Relaxed structures: TlCl2Br

Hydrostatic pressure was applied to TlCl2Br. The atoms and the lattice relaxed at each pressure.

TlCl2Br (Cm), relaxed in PBEsol+D3(BJ) (VASP):
{"group": "Cm", "cell": {"a": 6.617, "b": 11.365, "c": 6.283, "beta": 109.88}, "sites": [["Br", "4b", 0.2517, 0.1626, 0.7363], ["Cl", "2a", 0.2268, 0, 0.2554], ["Cl", "2a", 0.2602, 0.5, 0.749], ["Cl", "4b", 0.2611, 0.3243, 0.2524], ["Tl", "4b", 0.4982, 0.3338, 0.9991]]}

TlCl2Br (Cm), relaxed in r2SCAN+rVV10 (VASP):
{"group": "Cm", "cell": {"a": 6.707, "b": 11.519, "c": 6.459, "beta": 109.64}, "sites": [["Br", "4b", 0.2509, 0.1651, 0.7419], ["Cl", "2a", 0.2219, 0, 0.2487], ["Cl", "2a", 0.2657, 0.5, 0.7563], ["Cl", "4b", 0.2611, 0.3226, 0.246], ["Tl", "4b", 0.4987, 0.3339, 0.9996]]}

TlCl2Br (Cm), relaxed in rev-vdW-DF2 (CP2K):
{"group": "Cm", "cell": {"a": 6.804, "b": 11.701, "c": 6.479, "beta": 109.75}, "sites": [["Br", "4b", 0.2512, 0.164, 0.7382], ["Cl", "2a", 0.2258, 0, 0.2525], ["Cl", "2a", 0.2637, 0.5, 0.7512], ["Cl", "4b", 0.2603, 0.3238, 0.2499], ["Tl", "4b", 0.4982, 0.3341, 0]]}

TlCl2Br (Cm), at 1.5 GPa, relaxed in HSE06+D3 (VASP):
{"group": "Cm", "cell": {"a": 6.6, "b": 11.377, "c": 6.323, "beta": 109.82}, "sites": [["Br", "4b", 0.2519, 0.1639, 0.7409], ["Cl", "2a", 0.2285, 0, 0.2503], ["Cl", "2a", 0.2623, 0.5, 0.7521], ["Cl", "4b", 0.2589, 0.3256, 0.2478], ["Tl", "4b", 0.4983, 0.3342, 0.0001]]}

TlCl2Br (Cm), at 1.5 GPa, relaxed in rVV10 (our DFT code):
{"group": "Cm", "cell": {"a": 6.619, "b": 11.471, "c": 6.233, "beta": 110.24}, "sites": [["Br", "4b", 0.2462, 0.3411, 0.2705], ["Cl", "2a", 0.2524, 0, 0.2613], ["Cl", "2a", 0.2546, 0.5, 0.7394], ["Cl", "4b", 0.2431, 0.1686, 0.7395], ["Tl", "4b", 0.0027, 0.1657, 0.9997]]}

TlCl2Br (Cm), at 1.5 GPa, relaxed in r2SCAN+D3(BJ) (our DFT code):
{"group": "Cm", "cell": {"a": 6.57, "b": 11.341, "c": 6.266, "beta": 110.07}, "sites": [["Br", "4b", 0.2519, 0.1622, 0.736], ["Cl", "2a", 0.2361, 0, 0.2548], ["Cl", "2a", 0.2562, 0.5, 0.7466], ["Cl", "4b", 0.2582, 0.3281, 0.2529], ["Tl", "4b", 0.4982, 0.3342, 0.0004]]}

TlCl2Br (Cm), at 1.5 GPa, relaxed in PBEsol+D3(BJ) (VASP):
{"group": "Cm", "cell": {"a": 6.442, "b": 11.164, "c": 6.094, "beta": 110.19}, "sites": [["Br", "4b", 0.2465, 0.3409, 0.2706], ["Cl", "2a", 0.252, 0, 0.2608], ["Cl", "2a", 0.2549, 0.5, 0.7392], ["Cl", "4b", 0.2432, 0.169, 0.7398], ["Tl", "4b", 0.0024, 0.1657, 0.9997]]}

TlCl2Br (Cm), at 1.5 GPa, relaxed in r2SCAN+rVV10 (VASP):
{"group": "Cm", "cell": {"a": 6.542, "b": 11.317, "c": 6.239, "beta": 110.07}, "sites": [["Br", "4b", 0.2524, 0.1616, 0.7346], ["Cl", "2a", 0.2393, 0, 0.2555], ["Cl", "2a", 0.2539, 0.5, 0.7452], ["Cl", "4b", 0.2574, 0.3291, 0.2544], ["Tl", "4b", 0.4981, 0.3344, 0.0006]]}

TlCl2Br (Cm), at 3 GPa, relaxed in HSE06+D3 (VASP):
{"group": "Cm", "cell": {"a": 6.472, "b": 11.207, "c": 6.161, "beta": 110.1}, "sites": [["Br", "4b", 0.253, 0.1612, 0.735], ["Cl", "2a", 0.2412, 0, 0.2555], ["Cl", "2a", 0.2532, 0.5, 0.7442], ["Cl", "4b", 0.2564, 0.3302, 0.2542], ["Tl", "4b", 0.4979, 0.3345, 0.0008]]}

TlCl2Br (Cm), at 3 GPa, relaxed in rVV10 (our DFT code):
{"group": "Cm", "cell": {"a": 6.49, "b": 11.306, "c": 6.123, "beta": 110.26}, "sites": [["Br", "4b", 0.2453, 0.3429, 0.275], ["Cl", "2a", 0.2424, 0.5, 0.7374], ["Cl", "2a", 0.2595, 0, 0.2655], ["Cl", "4b", 0.2465, 0.1642, 0.7351], ["Tl", "4b", 0.0027, 0.1655, 0.9985]]}

TlCl2Br (Cm), at 3 GPa, relaxed in r2SCAN+D3(BJ) (our DFT code):
{"group": "Cm", "cell": {"a": 6.445, "b": 11.185, "c": 6.134, "beta": 110.21}, "sites": [["Br", "4b", 0.247, 0.3399, 0.269], ["Cl", "2a", 0.2516, 0.5, 0.7416], ["Cl", "2a", 0.2516, 0, 0.2594], ["Cl", "4b", 0.245, 0.1674, 0.742], ["Tl", "4b", 0.0019, 0.1655, 0.9986]]}

TlCl2Br (Cm), at 3 GPa, relaxed in PBEsol+D3(BJ) (VASP):
{"group": "Cm", "cell": {"a": 6.321, "b": 11.01, "c": 5.987, "beta": 110.24}, "sites": [["Br", "4b", 0.2456, 0.3428, 0.2752], ["Cl", "2a", 0.2428, 0.5, 0.737], ["Cl", "2a", 0.2592, 0, 0.2652], ["Cl", "4b", 0.2465, 0.1646, 0.7352], ["Tl", "4b", 0.0024, 0.1655, 0.9985]]}

TlCl2Br (Cm), at 3 GPa, relaxed in r2SCAN+rVV10 (VASP):
{"group": "Cm", "cell": {"a": 6.422, "b": 11.166, "c": 6.116, "beta": 110.17}, "sites": [["Br", "4b", 0.2465, 0.3404, 0.27], ["Cl", "2a", 0.249, 0.5, 0.7411], ["Cl", "2a", 0.253, 0, 0.2606], ["Cl", "4b", 0.246, 0.1664, 0.741], ["Tl", "4b", 0.0021, 0.1653, 0.9982]]}

TlCl2Br (Cm), at 4.5 GPa, relaxed in HSE06+D3 (VASP):
{"group": "Cm", "cell": {"a": 6.369, "b": 11.08, "c": 6.052, "beta": 110.19}, "sites": [["Br", "4b", 0.2461, 0.3406, 0.2693], ["Cl", "2a", 0.2492, 0.5, 0.7417], ["Cl", "2a", 0.2532, 0, 0.2604], ["Cl", "4b", 0.246, 0.1664, 0.7414], ["Tl", "4b", 0.0022, 0.1653, 0.9984]]}

TlCl2Br (Cm), at 4.5 GPa, relaxed in rVV10 (our DFT code):
{"group": "Cm", "cell": {"a": 6.396, "b": 11.172, "c": 6.043, "beta": 110.24}, "sites": [["Br", "4b", 0.245, 0.3441, 0.2786], ["Cl", "2a", 0.234, 0.5, 0.7366], ["Cl", "2a", 0.2642, 0, 0.2675], ["Cl", "4b", 0.2489, 0.1611, 0.7319], ["Tl", "4b", 0.0026, 0.1655, 0.9975]]}

TlCl2Br (Cm), at 4.5 GPa, relaxed in r2SCAN+D3(BJ) (our DFT code):
{"group": "Cm", "cell": {"a": 6.35, "b": 11.058, "c": 6.043, "beta": 110.24}, "sites": [["Br", "4b", 0.2464, 0.3414, 0.2728], ["Cl", "2a", 0.2428, 0.5, 0.7397], ["Cl", "2a", 0.257, 0, 0.2628], ["Cl", "4b", 0.2474, 0.1642, 0.7383], ["Tl", "4b", 0.0019, 0.1654, 0.9977]]}

TlCl2Br (Cm), at 4.5 GPa, relaxed in PBEsol+D3(BJ) (VASP):
{"group": "Cm", "cell": {"a": 6.233, "b": 10.886, "c": 5.911, "beta": 110.23}, "sites": [["Br", "4b", 0.2452, 0.3441, 0.2789], ["Cl", "2a", 0.2343, 0.5, 0.736], ["Cl", "2a", 0.2641, 0, 0.2675], ["Cl", "4b", 0.2488, 0.1615, 0.7319], ["Tl", "4b", 0.0023, 0.1656, 0.9975]]}

TlCl2Br (Cm), at 4.5 GPa, relaxed in r2SCAN+rVV10 (VASP):
{"group": "Cm", "cell": {"a": 6.332, "b": 11.041, "c": 6.031, "beta": 110.2}, "sites": [["Br", "4b", 0.2461, 0.3417, 0.2738], ["Cl", "2a", 0.2405, 0.5, 0.7396], ["Cl", "2a", 0.2582, 0, 0.2634], ["Cl", "4b", 0.2481, 0.1634, 0.7374], ["Tl", "4b", 0.002, 0.1653, 0.9974]]}

TlCl2Br (Cm), at 4.5 GPa, relaxed in rev-vdW-DF2 (CP2K):
{"group": "Cm", "cell": {"a": 6.375, "b": 11.15, "c": 6.042, "beta": 110.2}, "sites": [["Br", "4b", 0.2457, 0.3431, 0.2786], ["Cl", "2a", 0.2321, 0.5, 0.7379], ["Cl", "2a", 0.2621, 0, 0.2667], ["Cl", "4b", 0.2506, 0.1608, 0.7331], ["Tl", "4b", 0.0021, 0.1652, 0.9961]]}
